Pb2GeSTe2 (P3m1)

This crystal was built from Sn2GeSTe2 (P3m1; itself made from Sn2GeTe3 by substitution) by replacing Sn by Pb.

How was it computed?
Structure relaxed by PBEsol in the program VASP. Also run on that structure: the hybrid HSE06@PBE (GPAW) and GLLB-SC (GPAW). Relaxed separately: the machine-learned potential PET-MAD-S 1.6.

Computing times, on virtual CPUs of a shared server
Method | k-points | One run
PBEsol (VASP) | 10×10×3 | not given
GLLB-SC (GPAW) | 10×10×3 | 2.1 min on 2 CPUs
HSE06@PBE (GPAW) | 5×5×2 | 3.2 min on 2 CPUs
PET-MAD-S 1.6 | n/a | under 1 s on 1 CPU
One run is the wall time to compute the 6-atom cell from scratch, at fixed geometry with those k-points, plus any analysis of its bands, orbitals and charges, which differs between methods.

The HSE06@PBE k-mesh misses a band edge, which was reached by a step of 0.29 eV along the PBEsol bands. Spin-orbit coupling is left out of the properties listed below, though the crystal holds Pb and Te. The formation energy's elemental references include the S8 molecule.

What does the calculation predict?
Property | Method and value
Band gap (eV) | PBEsol gives 0.47, HSE06@PBE gives 0.71, GLLB-SC gives 0.95
Formation energy (eV/atom) | PBEsol gives −0.296, PET-MAD-S 1.6 gives −0.369
Volume per atom (Å³) | PBEsol gives 28.24, PET-MAD-S 1.6 gives 30.30
Bulk modulus (GPa) | PET-MAD-S 1.6 gives 30
Harmonic-mean electron mass (m_e) | PBEsol gives 0.132, GLLB-SC gives 0.157
Harmonic-mean hole mass (m_e) | GLLB-SC gives 0.34

In PBEsol the gap is direct; the valence edge is mainly Te p, Pb s and S p; the conduction edge is mainly Pb p and Te s.

What is known of its stability?
At 0 K, PET-MAD-S 1.6 finds no imaginary vibration in a supercell of 24 atoms.

Where are the atoms?
The crystal is trigonal (P3m1). Its primitive cell in extended XYZ format, in Å:
6
Lattice="4.2827 0 0 -2.1414 3.7089 0 0 0 10.6658" pbc="T T T"
S 0 2.473 3.684
Ge 0 0 5.151
Pb 0 2.473 8.858
Pb 2.141 1.236 2.217
Te 2.141 1.236 6.685
Te 0 0 0.071

Ge has 3 S at 2.88 and 3 Te at 2.91 Å.